Relaxed structures: Ge4Si27As

A second As atom was put on Si sites at different distances from the first, in As-doped GeSi7. All runs used one cell of 32 atoms, in which the atoms and the lattice relaxed.

Ge4Si27As (Cm), relaxed in r2SCAN:
{"group": "Cm", "cell": {"a": 12.722, "b": 15.408, "c": 9.233, "beta": 133.51}, "sites": [["As", "2a", 0.2604, 0.5, 0.8339], ["Ge", "4b", 0.0701, 0.2499, 0.8342], ["Ge", "4b", 0.2637, 0.2496, 0.8353], ["Si", "2a", 0.0675, 0.5, 0.8323], ["Si", "2a", 0.0733, 0, 0.8338], ["Si", "2a", 0.1773, 0, 0.1662], ["Si", "2a", 0.1776, 0.5, 0.167], ["Si", "2a", 0.2597, 0, 0.8326], ["Si", "2a", 0.4888, 0, 0.1635], ["Si", "2a", 0.4969, 0.5, 0.1776], ["Si", "4b", 0.0085, 0.3762, 0.3311], ["Si", "4b", 0.0102, 0.1252, 0.3348], ["Si", "4b", 0.1802, 0.2501, 0.174], ["Si", "4b", 0.2373, 0.3739, 0.6576], ["Si", "4b", 0.239, 0.1227, 0.6633], ["Si", "4b", 0.3232, 0.1245, 0.3328], ["Si", "4b", 0.3234, 0.3756, 0.3337], ["Si", "4b", 0.4239, 0.1236, 0.6618], ["Si", "4b", 0.4252, 0.3774, 0.6635], ["Si", "4b", 0.4946, 0.2499, 0.1745]]}

Ge4Si27As (Cm), relaxed in PBEsol:
{"group": "Cm", "cell": {"a": 12.686, "b": 15.392, "c": 9.212, "beta": 133.5}, "sites": [["As", "2a", 0.2395, 0.5, 0.1661], ["Ge", "4b", 0.2361, 0.2493, 0.1646], ["Ge", "4b", 0.4302, 0.2498, 0.1658], ["Si", "2a", 0.0034, 0.5, 0.8226], ["Si", "2a", 0.0112, 0, 0.8367], ["Si", "2a", 0.2402, 0, 0.1675], ["Si", "2a", 0.3221, 0.5, 0.8327], ["Si", "2a", 0.3229, 0, 0.8341], ["Si", "2a", 0.4266, 0, 0.1662], ["Si", "2a", 0.4323, 0.5, 0.1674], ["Si", "4b", 0.0051, 0.2498, 0.8249], ["Si", "4b", 0.0747, 0.3776, 0.3364], ["Si", "4b", 0.0759, 0.1235, 0.3385], ["Si", "4b", 0.1766, 0.3756, 0.6662], ["Si", "4b", 0.1771, 0.1244, 0.6676], ["Si", "4b", 0.261, 0.1224, 0.337], ["Si", "4b", 0.2628, 0.3739, 0.3422], ["Si", "4b", 0.3196, 0.2501, 0.8256], ["Si", "4b", 0.49, 0.1253, 0.6655], ["Si", "4b", 0.4917, 0.3764, 0.6692]]}

Ge2Si13As (P1), close pair, relaxed in r2SCAN:
32
Lattice="-6.3631 0.1304 -6.7466 6.3189 0.061 -6.7046 6.3834 -7.8003 0.1316" pbc="T T T"
Si 1.954 -1.84 -11.195
Si 4.401 -5.615 -11.108
Si -1.221 -1.818 -8.959
Si 1.148 -1.79 -9.002
Si 1.203 -5.68 -8.884
Si 5.162 -5.719 -8.866
Si 5.13 -1.857 -8.923
Si 7.531 -5.818 -8.717
Si 1.98 -3.681 -7.911
Si 4.379 -7.666 -7.765
Si 2.019 -7.633 -7.794
Si 4.351 -3.776 -7.765
Si 8.308 -3.816 -7.75
Si -2.002 -3.744 -7.813
Si 1.977 0.07 -7.813
Si 10.72 -7.706 -7.735
As 1.155 -3.673 -5.706
Ge -5.139 0.007 -5.653
Si -1.22 -3.732 -5.604
Ge 5.095 0.045 -5.586
Ge -1.224 0.064 -5.613
Si 5.107 -3.872 -5.518
Si 7.5 -3.883 -5.526
Ge 7.607 -7.724 -5.419
Si 8.379 -5.732 -4.351
Si -2.008 -1.874 -4.438
Si 1.974 -1.862 -4.424
Si 4.335 -1.934 -4.43
Si 4.405 -5.815 -4.314
As 2.04 -5.897 -4.212
Si 1.18 -1.952 -2.204
Si 5.197 -5.82 -2.117

Ge2Si13As (P1), close pair, relaxed in PBEsol:
32
Lattice="-6.3277 0.1218 -6.7284 6.2963 0.0685 -6.6982 6.3443 -7.7768 0.1251" pbc="T T T"
Si 1.957 -1.837 -11.167
Si 4.388 -5.598 -11.085
Si 1.147 -1.781 -8.983
Si 1.189 -5.671 -8.876
Si -1.21 -1.821 -8.94
Si 5.111 -1.845 -8.909
Si 5.138 -5.702 -8.848
Si 7.494 -5.788 -8.697
Si 1.979 -3.677 -7.912
Si 2.002 -7.616 -7.794
Si 4.359 -7.646 -7.763
Si 4.339 -3.764 -7.763
Si -1.98 -3.736 -7.79
Si 1.978 0.074 -7.807
Si 10.671 -7.673 -7.734
Si 8.277 -3.795 -7.732
As 1.184 -3.702 -5.668
Ge -5.112 -0.007 -5.652
Si -1.207 -3.741 -5.579
Ge 5.07 0.049 -5.58
Ge -1.225 0.061 -5.609
Si 5.078 -3.856 -5.516
Si 7.464 -3.863 -5.52
Ge 1.222 0.07 -5.544
Si 8.334 -5.71 -4.356
Si -1.988 -1.874 -4.424
Si 1.975 -1.856 -4.398
Si 4.325 -1.922 -4.422
Si 4.379 -5.782 -4.325
As 1.993 -5.846 -4.236
Si 1.178 -1.953 -2.192
Si 5.153 -5.798 -2.124

Ge2Si13As (P1), middle pair, relaxed in r2SCAN:
32
Lattice="-6.334 -0.0156 -6.717 6.343 -0.0192 -6.7256 6.3407 -7.7308 -0.0244" pbc="T T T"
Si 4.363 -5.804 -11.189
Si 1.999 -2.004 -11.18
Si 1.186 -5.818 -8.995
Si 5.171 -5.807 -8.984
Si -1.179 -1.964 -8.975
Si 5.167 -1.963 -8.956
Si 1.184 -1.949 -8.981
Si 7.539 -5.801 -8.948
Si 1.996 -7.749 -7.929
Si 2.002 -3.886 -7.946
Si 4.36 -3.894 -7.865
Si -1.99 -0.02 -7.926
Si 1.997 -0.029 -7.895
Si 4.353 -0.031 -7.889
Si -1.973 -3.866 -7.834
Si 8.328 -3.882 -7.827
Ge -1.212 -0.097 -5.659
Ge 7.58 -7.742 -5.64
Ge 11.461 -7.744 -5.633
Si -1.235 -3.88 -5.594
As 1.206 -3.865 -5.623
Si 7.53 -3.875 -5.606
Si 5.159 -3.822 -5.647
Ge -5.093 -0.024 -5.619
As 4.357 -5.776 -4.471
Si 8.33 -5.774 -4.482
Si 4.354 -1.978 -4.461
Si 1.948 -5.823 -4.429
Si -1.991 -1.995 -4.43
Si 2.011 -1.924 -4.414
Si 5.161 -5.781 -2.191
Si 1.187 -1.954 -2.228

Ge2Si13As (P1), middle pair, relaxed in PBEsol:
32
Lattice="-6.3206 -0.0171 -6.7011 6.3262 -0.0212 -6.7064 6.3258 -7.7245 -0.0248" pbc="T T T"
Si 4.353 -5.804 -11.163
Si 1.992 -2.01 -11.15
Si 1.182 -5.817 -8.972
Si 5.159 -5.804 -8.963
Si -1.178 -1.962 -8.952
Si 1.179 -1.946 -8.955
Si 7.52 -5.792 -8.92
Si 5.152 -1.966 -8.928
Si 4.339 -7.745 -7.932
Si 1.994 -3.886 -7.925
Si -4.337 -0.025 -7.889
Si 1.989 -0.027 -7.876
Si 4.34 -0.033 -7.871
Si -1.972 -3.863 -7.82
Si 4.351 -3.896 -7.843
Si 8.31 -3.881 -7.801
Ge 7.561 -7.732 -5.625
Ge 11.431 -7.739 -5.62
Si -1.234 -3.877 -5.585
As 1.205 -3.86 -5.609
Si 7.508 -3.873 -5.591
Si 5.144 -3.82 -5.627
Ge -1.214 -0.099 -5.642
Ge -5.08 -0.031 -5.607
As 4.346 -5.774 -4.461
Si 8.311 -5.768 -4.471
Si 1.938 -5.822 -4.422
Si -1.986 -1.997 -4.416
Si 4.342 -1.977 -4.448
Si 2.002 -1.921 -4.403
Si 5.148 -5.775 -2.187
Si 1.183 -1.959 -2.22

Ge2Si13As (P1), far pair, relaxed in r2SCAN:
32
Lattice="-6.3425 0.0246 -6.7176 6.3446 0.0255 -6.7194 6.343 -7.732 0.028" pbc="T T T"
Si 1.984 -1.926 -11.185
Si 4.354 -5.727 -11.143
Si 1.184 -5.773 -8.954
As -1.19 -1.913 -8.958
Si 1.246 -1.893 -8.966
Si 5.166 -5.749 -8.94
Si 7.529 -5.749 -8.92
Si 5.157 -1.913 -8.942
Si 1.988 -7.698 -7.87
Si 8.335 -7.685 -7.854
Si 10.695 -7.701 -7.867
Si 1.994 -3.839 -7.897
Si 4.342 -7.639 -7.83
Si -1.986 -3.904 -7.783
Si 4.359 -3.829 -7.82
Si 8.332 -3.838 -7.801
Ge 7.57 -7.706 -5.576
Ge 11.462 -7.695 -5.589
As 1.191 -3.856 -5.58
Si 5.159 -3.859 -5.591
Si 7.533 -3.854 -5.584
Si -1.246 -3.844 -5.558
Ge -5.116 0.014 -5.616
Ge -1.226 0.01 -5.591
Si 4.343 -1.939 -4.524
Si 2.007 -5.804 -4.389
Si 4.355 -5.744 -4.438
Si 8.339 -5.74 -4.438
Si -1.999 -1.939 -4.427
Si 1.998 -1.896 -4.411
Si 5.163 -5.799 -2.234
Si 1.186 -1.948 -2.215

Ge2Si13As (P1), far pair, relaxed in PBEsol:
32
Lattice="-6.3227 0.0194 -6.7054 6.324 0.02 -6.7064 6.3229 -7.7244 0.0222" pbc="T T T"
Si 1.977 -1.937 -11.165
Si 4.342 -5.729 -11.126
Si 1.179 -5.777 -8.941
Si 5.149 -5.745 -8.927
Si 7.505 -5.745 -8.907
As -1.189 -1.918 -8.943
Si 1.239 -1.898 -8.949
Si 5.138 -1.919 -8.922
Si 1.98 -7.7 -7.867
Si 1.982 -3.845 -7.882
Si 4.337 0.024 -7.882
Si 8.303 -7.682 -7.848
Si 4.33 -7.637 -7.824
Si -1.974 -3.906 -7.776
Si 4.343 -3.832 -7.805
Si 8.308 -3.84 -7.79
Ge 7.549 -7.699 -5.571
Ge 11.423 -7.691 -5.583
As 1.191 -3.855 -5.572
Si 5.144 -3.861 -5.584
Si 7.512 -3.855 -5.577
Si -1.24 -3.842 -5.551
Ge -5.095 0.008 -5.609
Ge -1.227 0.006 -5.579
Si 4.331 -1.946 -4.517
Si 1.998 -5.802 -4.386
Si 4.341 -5.74 -4.436
Si 8.313 -5.735 -4.432
Si -1.991 -1.942 -4.416
Si 1.99 -1.898 -4.4
Si 5.145 -5.797 -2.236
Si 1.18 -1.952 -2.209
